Crystal record: NaHgPS4 (I-4)

The starting structure is a calculated one from the Alexandria database (agm002293390).

VASP relaxed the cell in HSE06, with PBE PAW potentials (Na_pv, P, S, Hg), a 520 eV cutoff, Gaussian smearing of 0.02 eV, 25% exact exchange screened at 0.2 1/Å, and energies, forces and stresses corrected to twice the k-points along each axis by r2SCAN's change. A copy was also relaxed with r2SCAN (VASP) and the machine-learned potential PET-MAD-S 1.6+D3(BJ).

Computing times, on virtual CPUs of a shared Intel Xeon server
Method | k-points | One run
HSE06 (VASP) | 3×3×3 | 4.2 min on 2 CPUs
r2SCAN (VASP) | 6×6×6 | 3.9 min on 1 CPU
r2SCAN+rVV10 (VASP) | 6×6×6 | 4.8 min on 2 CPUs
r2SCANh (VASP) | 3×3×3 | 98 s on 4 CPUs
PET-MAD-S 1.6+D3(BJ) | n/a | under 1 s on 1 CPU
One run is the wall time to compute the 7-atom cell from scratch, at fixed geometry with those k-points, plus any analysis of its bands, orbitals and charges, which differs between methods. Semilocal runs correct the energies, forces and stresses of HSE06 (VASP) for a coarse k-mesh, and a single run's time leaves them out.

Spin-orbit coupling is left out of the properties listed below, though the crystal holds Hg. The formation energy's elemental references include orthorhombic P and the S8 molecule. The HSE06 k-mesh is coarse, which can put its gap about 0.05 eV off.

{"space_group": "I-4 (No. 82)", "abc_angstrom": [6.377, 6.377, 9.307], "angles": [90, 90, 90], "sites": [["Na", "2a", 0, 0, 0], ["P", "2d", 0.5, 0, 0.25], ["S", "8g", 0.3153, 0.2076, 0.1415], ["Hg", "2b", 0, 0, 0.5]]}

Na has 4 S at 2.74 Å; Hg has 4 S at 2.57 Å; P has 4 S at 2.04 Å.

Property | HSE06 | r2SCAN | PET-MAD-S 1.6+D3(BJ)
Band gap (eV) | 3.28 | 2.59 | n/a
Formation energy (eV/atom) | −0.526 | −0.560 | −0.615
Volume per atom (Å³) | 27.04 | 26.78 | 26.16
Harmonic-mean electron mass (m_e) | 0.457 | 0.497 | n/a
Harmonic-mean hole mass (m_e) | 1.50 | 1.57 | n/a

In HSE06 the gap is indirect; the conduction edge is mainly Hg s, S p and S s.

At 0 K, PET-MAD-S 1.6+D3(BJ) finds it unstable against strain.